Crystal record: CaYVO4 (Cmcm)

The starting structure is that of SrLaNiO4 (Cmcm), with Ni replaced by V, La replaced by Y, and Sr replaced by Ca.

Method
VASP relaxed the atoms and the lattice in PBE+U, with PBE PAW potentials (O, Ca_pv, V_pv, Y_sv), a 520 eV cutoff, Gaussian smearing of 0.05 eV, U = 3.25 eV on V d and 5×5×4 k-points along the computed cell's own vectors. r2SCAN was run once at that geometry, with no U, from the same starting spins. The spins are collinear and spin–orbit coupling is left out, so no moment has an orbital part. An atom's moment is the part within a sphere round it, so the atoms' moments needn't add up to the cell's. In a test, such moments on V to Ni lay typically 0.2 to 0.4 μB from measured ordered moments. In a test, a search of spin orders like the one below ended with antiparallel spins for three in four known antiferromagnets, and with parallel ones for seven in eight ferromagnets.

Computing times, on virtual CPUs of a shared server
Method | k-points | Work | Runs | Total CPU time
PBE+U (VASP) | 5×5×4 | 1 cell of 14 atoms, relaxed | 9 | 3.6 h
r2SCAN (VASP) | 5×5×4 | 1 cell of 14 atoms, fixed geometry | 1 | 32 min
A total includes any relaxation, mostly from another method's geometry, and further runs for band edges, spin states, other properties or references, whose cells and meshes can differ.

A machine-learned potential finds that the relaxed structure, once disturbed, distorts and gains about 88 meV per atom or more. The PBE+U formation energy is against the pure elements, each relaxed by the same method but with no U on V. It includes the fitted corrections of Wang et al. (2021) that the Materials Project uses: −0.687 eV for each O and −1.700 eV for each V. In a test on known compounds, such values lay typically 0.05 eV per atom from measured enthalpies, and over 0.18 in one case of ten. It doesn't show whether the crystal is stable against other compounds.

Structure
The crystal is orthorhombic (Cmcm). Its 14-atom cell in POSCAR format:
CaYVO4
1.0
2.7059 -6.0171 0
2.7059 6.0171 0
0 0 5.4505
O Ca V Y
8 2 2 2
Direct
0.0686 0.9314 0.25
0.579 0.421 0.75
0.9314 0.0686 0.75
0.421 0.579 0.25
0 0.5 0
0.5 0 0.5
0 0.5 0.5
0.5 0 0
0.398 0.602 0.75
0.602 0.398 0.25
0.2499 0.7501 0.25
0.7501 0.2499 0.75
0.8909 0.1091 0.25
0.1091 0.8909 0.75

Spin moments in μB, in the same order of atoms:
PBE+U: 0.00 0.00 0.00 0.00 0.00 0.00 0.00 0.00 0.00 0.00 1.80 −1.80 0.01 −0.01
r2SCAN: 0.00 0.00 0.00 0.00 0.00 0.00 0.00 0.00 0.00 0.00 1.67 −1.67 0.01 −0.01

Results
Net spin moment of the 14-atom cell: PBE+U gives 0.00 μB, r2SCAN gives 0.00 μB
Formation energy: PBE+U gives −3.174 eV/atom
Volume: PBE+U gives 12.68 Å³ per atom

In PBE+U the state given has antiparallel spins that cancel, and a gap at the computed k-points. Its spins started with sizes of 3 μB on V. The crystal was first relaxed from a start with parallel spins, and two other patterns of signs were then tried at that geometry. The lower lay 80 meV per atom of V below the first state, so it was relaxed in its turn and is the one given. The first had parallel spins, with a net moment of 4.00 μB for this cell. An order that wasn't tried may lie lower. The relaxation kept the symmetry of the atoms and their starting spins. Any distortions of under 0.02 Å were then averaged out.